Crystal record: PtNiS4 (C2/m)

The starting structure is a calculated one from the Alexandria database (agm005740314).

Our DFT code relaxed the cell in r2SCAN+D3(BJ), with our DFT code's soft PAW datasets, plane waves to 500 eV, Gaussian smearing of 0.1 eV. A copy was also relaxed with rVV10 (our DFT code) and LDA (VASP).

Computing times, on virtual CPUs of a shared AMD EPYC server
Method | k-points | One run
r2SCAN+D3(BJ) (our DFT code) | 10×7×10 | 75 s on 1 CPU
r2SCAN+D3(BJ) (VASP) | 10×7×10 | not given
rVV10 (our DFT code) | 10×7×10 | 53 s on 1 CPU
LDA (VASP) | 10×7×10 | not given
revTPSS (VASP) | 10×7×10 | not given
SCAN+rVV10 (VASP) | 10×7×10 | not given
HISS+SOC (our DFT code) | 6×4×6 | 4.8 min on 6 CPUs
HSE06+D3(BJ) (VASP) | 6×4×6 | not given
PBEsol+DMFT (w2dynamics) | 10×6×10 | not given
One run is the wall time to compute the 6-atom cell from scratch, at fixed geometry with those k-points, plus any analysis of its bands, orbitals and charges, which differs between methods. DMFT's k-points and times are for primitive cells, which can have fewer atoms, and one run covers its bands and all the iterations of its loop.

The properties listed below are for a state with no moment on Ni. The formation energy's elemental references include the S8 molecule. The density of states is a broadened average over interpolated bands, and can be 20% or more from the value at the Fermi level itself.

Property | Method and value
Formation energy (eV/atom) | r2SCAN+D3(BJ) gives −0.452, rVV10 gives −0.409
Volume per atom (Å³) | r2SCAN+D3(BJ) gives 17.03, rVV10 gives 17.67, LDA gives 15.44
Bulk modulus (GPa) | rVV10 gives 58
Density of states at E_F (states/eV per atom) | r2SCAN+D3(BJ) gives 0.27, rVV10 gives 0.33, LDA gives 0.37
Shear modulus (GPa) | rVV10 gives 33
Highest phonon at Γ (cm⁻¹) | r2SCAN+D3(BJ) gives 369, rVV10 gives 340

It has no band gap in r2SCAN+D3(BJ), and the states at the Fermi level are mainly S p and Ni d. Dynamical mean-field theory (PBEsol+DMFT in w2dynamics; U = 8.9 eV and J = 0.93 eV on Ni d; a static U of 3 eV on S p) describes the paramagnet at 600 K. Such results depend on U and J, and some true Mott insulators stay metals. The paramagnet is a Fermi liquid. It has a mass enhancement of 1.1 and no large unscreened d moment.

At 0 K, r2SCAN+D3(BJ) finds no imaginary vibration at the zone centre.

data_PtNiS4
_symmetry_space_group_name_H-M 'C2/m'
_symmetry_Int_Tables_number 12
_cell_length_a 11.503
_cell_length_b 3.468
_cell_length_c 5.966
_cell_angle_alpha 90
_cell_angle_beta 120.85
_cell_angle_gamma 90
loop_
_atom_site_label
_atom_site_fract_x
_atom_site_fract_y
_atom_site_fract_z
S1 0.1218 0 0.4414
S2 0.3805 0 0.0358
Ni1 0 0 0
Pt1 0 0.5 0.5